Ta4TiPt3 (Cmmm)

Ta4TiPt3 was derived from Ta5Pt3 (Cmmm) by replacing 20% of the Ta by Ti in an ordered pattern.

Method
The geometry is from r2SCAN (VASP, 450 eV cutoff) under symmetry constraints. Single-point runs followed with the hybrid HSE06 (VASP). Values from PBEsol (VASP) and the machine-learned potential MACE-MPA-0 follow a separate relaxation.

Computing times, on virtual CPUs of a shared Intel Xeon server
Method | k-points | One run
r2SCAN (VASP) | 7×7×9 | 5.1 min on 2 CPUs
PBEsol (VASP) | 7×7×9 | 3.7 min on 1 CPU
LAK (VASP) | 7×7×9 | 9 min on 1 CPU
HSE06 (VASP) | 6×6×8 | 36 min on 16 CPUs
MACE-MPA-0 | n/a | under 1 s on 1 CPU
One run is the wall time to compute the 8-atom cell from scratch, at fixed geometry with those k-points, plus any analysis of its bands, orbitals and charges, which differs between methods. HSE06 (VASP) takes its exact exchange from every second k-point along each axis.

HSE06 tends to make a metal's bands too wide and its moments too large, so a GGA is often nearer to measurement. The density of states is a broadened average over interpolated bands, and can be 20% or more from the value at the Fermi level itself.

Structure
Orthorhombic, Cmmm (No. 65), with a = 7.660 Å, b = 8.419 Å, c = 4.108 Å
Ti 2a (0, 0, 0)
Ta 4e (1/4, 1/4, 0), 4j (0, 0.269, 1/2)
Pt 2b (0, 1/2, 0), 4h (0.238, 0, 1/2)

Properties
Property | r2SCAN | HSE06 | PBEsol | MACE-MPA-0
Formation energy (eV/atom) | −0.545 | n/a | −0.519 | −0.522
Volume per atom (Å³) | 16.56 | n/a | 16.22 | 16.59
Bulk modulus (GPa) | n/a | n/a | n/a | 231
Density of states within 0.4 eV of E_F (states/eV per atom) | 0.72 | 0.50 | 0.79 | n/a

It has no band gap in r2SCAN. It has none in HSE06 either. The force field EAM has no result, as it relaxes the crystal to another structure.

Stability
At 0 K, MACE-MPA-0 finds no imaginary vibration in a supercell of 64 atoms.